Relaxed structures: InCuGa2O4

In InCuGa2O4, one O atom in 16 (next to 1 Cu and 3 Ga) was replaced by F or P. All runs used one cell of 32 atoms, in which the atoms and the lattice relaxed.

F substituting for O (next to 1 Cu and 3 Ga) in InCuGa2O4 (P-6m2), 1 in 16, relaxed in PBEsol (Quantum ESPRESSO):
{"group": "P3m1", "cell": {"a": 5.985, "c": 12.503}, "sites": [["Cu", "1a", 0, 0, 0.9904], ["Cu", "3d", 0.5053, 0.0106, 0.9994], ["F", "1a", 0, 0, 0.139], ["Ga", "1b", "1/3", "2/3", 0.225], ["Ga", "1b", "1/3", "2/3", 0.7705], ["Ga", "3d", 0.3344, 0.1672, 0.7681], ["Ga", "3d", 0.3461, 0.1731, 0.2383], ["In", "1c", "2/3", "1/3", 0.508], ["In", "3d", 0.1668, 0.3335, 0.5058], ["O", "1a", 0, 0, 0.8467], ["O", "1c", "2/3", "1/3", 0.3174], ["O", "1c", "2/3", "1/3", 0.6893], ["O", "3d", 0.1641, 0.3281, 0.3043], ["O", "3d", 0.1676, 0.3352, 0.6888], ["O", "3d", 0.5005, 0.001, 0.852], ["O", "3d", 0.5036, 0.0072, 0.1477]]}

P substituting for O (next to 1 Cu and 3 Ga) in InCuGa2O4 (P-6m2), 1 in 16, spin-polarized, relaxed in PBEsol (Quantum ESPRESSO):
{"group": "P3m1", "cell": {"a": 6.018, "c": 12.485}, "sites": [["Cu", "1a", 0, 0, 0.9696], ["Cu", "3d", 0.5023, 0.0045, 0.0021], ["Ga", "1b", "1/3", "2/3", 0.2343], ["Ga", "1b", "1/3", "2/3", 0.7694], ["Ga", "3d", 0.3374, 0.1687, 0.7623], ["Ga", "3d", 0.3417, 0.1709, 0.243], ["In", "1c", "2/3", "1/3", 0.504], ["In", "3d", 0.1673, 0.3347, 0.5026], ["O", "1a", 0, 0, 0.8282], ["O", "1c", "2/3", "1/3", 0.3211], ["O", "1c", "2/3", "1/3", 0.6842], ["O", "3d", 0.0012, 0.5006, 0.154], ["O", "3d", 0.1696, 0.3392, 0.3233], ["O", "3d", 0.1705, 0.341, 0.6831], ["O", "3d", 0.5011, 0.0023, 0.8501], ["P", "1a", 0, 0, 0.128]]}

P substituting for O (next to 1 Cu and 3 Ga) in InCuGa2O4 (P-6m2), 1 in 16, spin-polarized, relaxed in r2SCAN (VASP) (doubtful):
{"group": "P3m1", "cell": {"a": 6.03, "c": 12.516}, "sites": [["Cu", "1a", 0, 0, 0.9693], ["Cu", "3d", 0.5016, 0.0032, 0.0025], ["Ga", "1b", "1/3", "2/3", 0.2351], ["Ga", "1b", "1/3", "2/3", 0.769], ["Ga", "3d", 0.3373, 0.1687, 0.7623], ["Ga", "3d", 0.3421, 0.171, 0.2425], ["In", "1c", "2/3", "1/3", 0.5037], ["In", "3d", 0.1671, 0.3343, 0.5025], ["O", "1a", 0, 0, 0.8277], ["O", "1c", "2/3", "1/3", 0.321], ["O", "1c", "2/3", "1/3", 0.6845], ["O", "3d", 0.0011, 0.5006, 0.1556], ["O", "3d", 0.1689, 0.3379, 0.3227], ["O", "3d", 0.1704, 0.3409, 0.6833], ["O", "3d", 0.501, 0.002, 0.8493], ["P", "1a", 0, 0, 0.1272]]}
